Relaxed structures: TiMoSi2C4

Hydrostatic pressure was applied to TiMoSi2C4. The atoms and the lattice relaxed at each pressure.

TiMoSi2C4 (P3m1), relaxed in optB88-vdW (VASP):
{"group": "P3m1", "cell": {"a": 3.17, "c": 10.878}, "sites": [["C", "1a", 0, 0, 0.4869], ["C", "1a", 0, 0, 0.9926], ["C", "1b", "1/3", "2/3", 0.2589], ["C", "1c", "2/3", "1/3", 0.7646], ["Mo", "1a", 0, 0, 0.6829], ["Si", "1b", "1/3", "2/3", 0.4336], ["Si", "1c", "2/3", "1/3", 0.9433], ["Ti", "1a", 0, 0, 0.1891]]}

TiMoSi2C4 (P3m1), relaxed in vdW-DF2 (VASP):
{"group": "P3m1", "cell": {"a": 3.217, "c": 11.053}, "sites": [["C", "1a", 0, 0, 0.4857], ["C", "1a", 0, 0, 0.993], ["C", "1b", "1/3", "2/3", 0.2587], ["C", "1c", "2/3", "1/3", 0.7654], ["Mo", "1a", 0, 0, 0.6837], ["Si", "1b", "1/3", "2/3", 0.4327], ["Si", "1c", "2/3", "1/3", 0.9432], ["Ti", "1a", 0, 0, 0.1896]]}

TiMoSi2C4 (P3m1), at 4 GPa, relaxed in r2SCAN (our DFT code):
{"group": "P3m1", "cell": {"a": 3.144, "c": 10.719}, "sites": [["C", "1a", 0, 0, 0.4862], ["C", "1a", 0, 0, 0.9925], ["C", "1b", "1/3", "2/3", 0.2585], ["C", "1c", "2/3", "1/3", 0.7645], ["Mo", "1a", 0, 0, 0.6833], ["Si", "1b", "1/3", "2/3", 0.4336], ["Si", "1c", "2/3", "1/3", 0.9434], ["Ti", "1a", 0, 0, 0.19]]}

TiMoSi2C4 (P3m1), at 4 GPa, relaxed in PBEsol (our DFT code):
{"group": "P3m1", "cell": {"a": 3.128, "c": 10.709}, "sites": [["C", "1a", 0, 0, 0.4871], ["C", "1a", 0, 0, 0.9927], ["C", "1b", "1/3", "2/3", 0.2585], ["C", "1c", "2/3", "1/3", 0.7645], ["Mo", "1a", 0, 0, 0.6823], ["Si", "1b", "1/3", "2/3", 0.4337], ["Si", "1c", "2/3", "1/3", 0.944], ["Ti", "1a", 0, 0, 0.1891]]}

TiMoSi2C4 (P3m1), at 4 GPa, relaxed in optB88-vdW (VASP):
{"group": "P3m1", "cell": {"a": 3.149, "c": 10.808}, "sites": [["C", "1a", 0, 0, 0.4865], ["C", "1a", 0, 0, 0.9926], ["C", "1b", "1/3", "2/3", 0.2589], ["C", "1c", "2/3", "1/3", 0.7652], ["Mo", "1a", 0, 0, 0.6827], ["Si", "1b", "1/3", "2/3", 0.4335], ["Si", "1c", "2/3", "1/3", 0.9437], ["Ti", "1a", 0, 0, 0.1888]]}

TiMoSi2C4 (P3m1), at 4 GPa, relaxed in vdW-DF2 (VASP):
{"group": "P3m1", "cell": {"a": 3.192, "c": 10.97}, "sites": [["C", "1a", 0, 0, 0.4853], ["C", "1a", 0, 0, 0.9929], ["C", "1b", "1/3", "2/3", 0.2587], ["C", "1c", "2/3", "1/3", 0.766], ["Mo", "1a", 0, 0, 0.6834], ["Si", "1b", "1/3", "2/3", 0.4327], ["Si", "1c", "2/3", "1/3", 0.9436], ["Ti", "1a", 0, 0, 0.1893]]}

TiMoSi2C4 (P3m1), at 4 GPa, relaxed in r2SCAN+SOC (our DFT code):
{"group": "P3m1", "cell": {"a": 3.144, "c": 10.719}, "sites": [["C", "1a", 0, 0, 0.4862], ["C", "1a", 0, 0, 0.9925], ["C", "1b", "1/3", "2/3", 0.2585], ["C", "1c", "2/3", "1/3", 0.7646], ["Mo", "1a", 0, 0, 0.6833], ["Si", "1b", "1/3", "2/3", 0.4336], ["Si", "1c", "2/3", "1/3", 0.9434], ["Ti", "1a", 0, 0, 0.19]]}

TiMoSi2C4 (P3m1), at 4 GPa, relaxed in HSE06 (our DFT code):
{"group": "P3m1", "cell": {"a": 3.134, "c": 10.687}, "sites": [["C", "1a", 0, 0, 0.4865], ["C", "1a", 0, 0, 0.993], ["C", "1b", "1/3", "2/3", 0.2577], ["C", "1c", "2/3", "1/3", 0.7639], ["Mo", "1a", 0, 0, 0.6833], ["Si", "1b", "1/3", "2/3", 0.4338], ["Si", "1c", "2/3", "1/3", 0.9434], ["Ti", "1a", 0, 0, 0.1903]]}

TiMoSi2C4 (P3m1), at 8 GPa, relaxed in r2SCAN (our DFT code):
{"group": "P3m1", "cell": {"a": 3.126, "c": 10.655}, "sites": [["C", "1a", 0, 0, 0.4859], ["C", "1a", 0, 0, 0.9925], ["C", "1b", "1/3", "2/3", 0.2584], ["C", "1c", "2/3", "1/3", 0.765], ["Mo", "1a", 0, 0, 0.6832], ["Si", "1b", "1/3", "2/3", 0.4335], ["Si", "1c", "2/3", "1/3", 0.9437], ["Ti", "1a", 0, 0, 0.1898]]}

TiMoSi2C4 (P3m1), at 8 GPa, relaxed in PBEsol (our DFT code):
{"group": "P3m1", "cell": {"a": 3.11, "c": 10.646}, "sites": [["C", "1a", 0, 0, 0.4867], ["C", "1a", 0, 0, 0.9928], ["C", "1b", "1/3", "2/3", 0.2584], ["C", "1c", "2/3", "1/3", 0.765], ["Mo", "1a", 0, 0, 0.6822], ["Si", "1b", "1/3", "2/3", 0.4337], ["Si", "1c", "2/3", "1/3", 0.9444], ["Ti", "1a", 0, 0, 0.1888]]}

TiMoSi2C4 (P3m1), at 8 GPa, relaxed in optB88-vdW (VASP):
{"group": "P3m1", "cell": {"a": 3.13, "c": 10.741}, "sites": [["C", "1a", 0, 0, 0.4862], ["C", "1a", 0, 0, 0.9926], ["C", "1b", "1/3", "2/3", 0.2589], ["C", "1c", "2/3", "1/3", 0.7657], ["Mo", "1a", 0, 0, 0.6825], ["Si", "1b", "1/3", "2/3", 0.4335], ["Si", "1c", "2/3", "1/3", 0.944], ["Ti", "1a", 0, 0, 0.1886]]}

TiMoSi2C4 (P3m1), at 8 GPa, relaxed in vdW-DF2 (VASP):
{"group": "P3m1", "cell": {"a": 3.17, "c": 10.896}, "sites": [["C", "1a", 0, 0, 0.485], ["C", "1a", 0, 0, 0.9929], ["C", "1b", "1/3", "2/3", 0.2587], ["C", "1c", "2/3", "1/3", 0.7665], ["Mo", "1a", 0, 0, 0.6832], ["Si", "1b", "1/3", "2/3", 0.4327], ["Si", "1c", "2/3", "1/3", 0.9438], ["Ti", "1a", 0, 0, 0.189]]}

TiMoSi2C4 (P3m1), at 8 GPa, relaxed in r2SCAN+SOC (our DFT code):
{"group": "P3m1", "cell": {"a": 3.126, "c": 10.655}, "sites": [["C", "1a", 0, 0, 0.4858], ["C", "1a", 0, 0, 0.9926], ["C", "1b", "1/3", "2/3", 0.2584], ["C", "1c", "2/3", "1/3", 0.765], ["Mo", "1a", 0, 0, 0.6831], ["Si", "1b", "1/3", "2/3", 0.4335], ["Si", "1c", "2/3", "1/3", 0.9437], ["Ti", "1a", 0, 0, 0.1898]]}

TiMoSi2C4 (P3m1), at 8 GPa, relaxed in HSE06 (our DFT code):
{"group": "P3m1", "cell": {"a": 3.116, "c": 10.624}, "sites": [["C", "1a", 0, 0, 0.4862], ["C", "1a", 0, 0, 0.9931], ["C", "1b", "1/3", "2/3", 0.2576], ["C", "1c", "2/3", "1/3", 0.7643], ["Mo", "1a", 0, 0, 0.6832], ["Si", "1b", "1/3", "2/3", 0.4338], ["Si", "1c", "2/3", "1/3", 0.9437], ["Ti", "1a", 0, 0, 0.1902]]}

TiMoSi2C4 (P3m1), at 12 GPa, relaxed in r2SCAN (our DFT code):
{"group": "P3m1", "cell": {"a": 3.109, "c": 10.595}, "sites": [["C", "1a", 0, 0, 0.4855], ["C", "1a", 0, 0, 0.9926], ["C", "1b", "1/3", "2/3", 0.2583], ["C", "1c", "2/3", "1/3", 0.7654], ["Mo", "1a", 0, 0, 0.683], ["Si", "1b", "1/3", "2/3", 0.4335], ["Si", "1c", "2/3", "1/3", 0.944], ["Ti", "1a", 0, 0, 0.1896]]}

TiMoSi2C4 (P3m1), at 12 GPa, relaxed in PBEsol (our DFT code):
{"group": "P3m1", "cell": {"a": 3.093, "c": 10.587}, "sites": [["C", "1a", 0, 0, 0.4864], ["C", "1a", 0, 0, 0.9928], ["C", "1b", "1/3", "2/3", 0.2584], ["C", "1c", "2/3", "1/3", 0.7655], ["Mo", "1a", 0, 0, 0.682], ["Si", "1b", "1/3", "2/3", 0.4336], ["Si", "1c", "2/3", "1/3", 0.9447], ["Ti", "1a", 0, 0, 0.1886]]}

TiMoSi2C4 (P3m1), at 12 GPa, relaxed in optB88-vdW (VASP):
{"group": "P3m1", "cell": {"a": 3.112, "c": 10.68}, "sites": [["C", "1a", 0, 0, 0.4859], ["C", "1a", 0, 0, 0.9927], ["C", "1b", "1/3", "2/3", 0.2589], ["C", "1c", "2/3", "1/3", 0.7661], ["Mo", "1a", 0, 0, 0.6823], ["Si", "1b", "1/3", "2/3", 0.4335], ["Si", "1c", "2/3", "1/3", 0.9443], ["Ti", "1a", 0, 0, 0.1884]]}

TiMoSi2C4 (P3m1), at 12 GPa, relaxed in vdW-DF2 (VASP):
{"group": "P3m1", "cell": {"a": 3.15, "c": 10.828}, "sites": [["C", "1a", 0, 0, 0.4847], ["C", "1a", 0, 0, 0.993], ["C", "1b", "1/3", "2/3", 0.2588], ["C", "1c", "2/3", "1/3", 0.767], ["Mo", "1a", 0, 0, 0.683], ["Si", "1b", "1/3", "2/3", 0.4327], ["Si", "1c", "2/3", "1/3", 0.9441], ["Ti", "1a", 0, 0, 0.1888]]}

TiMoSi2C4 (P3m1), at 12 GPa, relaxed in r2SCAN+SOC (our DFT code):
{"group": "P3m1", "cell": {"a": 3.109, "c": 10.595}, "sites": [["C", "1a", 0, 0, 0.4855], ["C", "1a", 0, 0, 0.9926], ["C", "1b", "1/3", "2/3", 0.2583], ["C", "1c", "2/3", "1/3", 0.7654], ["Mo", "1a", 0, 0, 0.683], ["Si", "1b", "1/3", "2/3", 0.4335], ["Si", "1c", "2/3", "1/3", 0.944], ["Ti", "1a", 0, 0, 0.1896]]}

TiMoSi2C4 (P3m1), at 12 GPa, relaxed in HSE06 (our DFT code):
{"group": "P3m1", "cell": {"a": 3.1, "c": 10.565}, "sites": [["C", "1a", 0, 0, 0.4859], ["C", "1a", 0, 0, 0.9931], ["C", "1b", "1/3", "2/3", 0.2576], ["C", "1c", "2/3", "1/3", 0.7647], ["Mo", "1a", 0, 0, 0.6831], ["Si", "1b", "1/3", "2/3", 0.4337], ["Si", "1c", "2/3", "1/3", 0.944], ["Ti", "1a", 0, 0, 0.19]]}

TiMoSi2C4 (P3m1), at 16 GPa, relaxed in r2SCAN (our DFT code):
{"group": "P3m1", "cell": {"a": 3.093, "c": 10.538}, "sites": [["C", "1a", 0, 0, 0.4852], ["C", "1a", 0, 0, 0.9926], ["C", "1b", "1/3", "2/3", 0.2583], ["C", "1c", "2/3", "1/3", 0.7658], ["Mo", "1a", 0, 0, 0.6828], ["Si", "1b", "1/3", "2/3", 0.4335], ["Si", "1c", "2/3", "1/3", 0.9443], ["Ti", "1a", 0, 0, 0.1895]]}

TiMoSi2C4 (P3m1), at 16 GPa, relaxed in PBEsol (our DFT code):
{"group": "P3m1", "cell": {"a": 3.077, "c": 10.532}, "sites": [["C", "1a", 0, 0, 0.4861], ["C", "1a", 0, 0, 0.9929], ["C", "1b", "1/3", "2/3", 0.2583], ["C", "1c", "2/3", "1/3", 0.7659], ["Mo", "1a", 0, 0, 0.6818], ["Si", "1b", "1/3", "2/3", 0.4335], ["Si", "1c", "2/3", "1/3", 0.945], ["Ti", "1a", 0, 0, 0.1884]]}

TiMoSi2C4 (P3m1), at 16 GPa, relaxed in optB88-vdW (VASP):
{"group": "P3m1", "cell": {"a": 3.095, "c": 10.623}, "sites": [["C", "1a", 0, 0, 0.4856], ["C", "1a", 0, 0, 0.9927], ["C", "1b", "1/3", "2/3", 0.2589], ["C", "1c", "2/3", "1/3", 0.7666], ["Mo", "1a", 0, 0, 0.6821], ["Si", "1b", "1/3", "2/3", 0.4334], ["Si", "1c", "2/3", "1/3", 0.9446], ["Ti", "1a", 0, 0, 0.1882]]}

TiMoSi2C4 (P3m1), at 16 GPa, relaxed in vdW-DF2 (VASP):
{"group": "P3m1", "cell": {"a": 3.131, "c": 10.765}, "sites": [["C", "1a", 0, 0, 0.4844], ["C", "1a", 0, 0, 0.993], ["C", "1b", "1/3", "2/3", 0.2588], ["C", "1c", "2/3", "1/3", 0.7675], ["Mo", "1a", 0, 0, 0.6827], ["Si", "1b", "1/3", "2/3", 0.4327], ["Si", "1c", "2/3", "1/3", 0.9444], ["Ti", "1a", 0, 0, 0.1885]]}

TiMoSi2C4 (P3m1), at 16 GPa, relaxed in r2SCAN+SOC (our DFT code):
{"group": "P3m1", "cell": {"a": 3.093, "c": 10.539}, "sites": [["C", "1a", 0, 0, 0.4852], ["C", "1a", 0, 0, 0.9927], ["C", "1b", "1/3", "2/3", 0.2583], ["C", "1c", "2/3", "1/3", 0.7658], ["Mo", "1a", 0, 0, 0.6828], ["Si", "1b", "1/3", "2/3", 0.4335], ["Si", "1c", "2/3", "1/3", 0.9443], ["Ti", "1a", 0, 0, 0.1895]]}

TiMoSi2C4 (P3m1), at 16 GPa, relaxed in HSE06 (our DFT code):
{"group": "P3m1", "cell": {"a": 3.085, "c": 10.509}, "sites": [["C", "1a", 0, 0, 0.4856], ["C", "1a", 0, 0, 0.9932], ["C", "1b", "1/3", "2/3", 0.2575], ["C", "1c", "2/3", "1/3", 0.765], ["Mo", "1a", 0, 0, 0.6829], ["Si", "1b", "1/3", "2/3", 0.4337], ["Si", "1c", "2/3", "1/3", 0.9442], ["Ti", "1a", 0, 0, 0.1899]]}
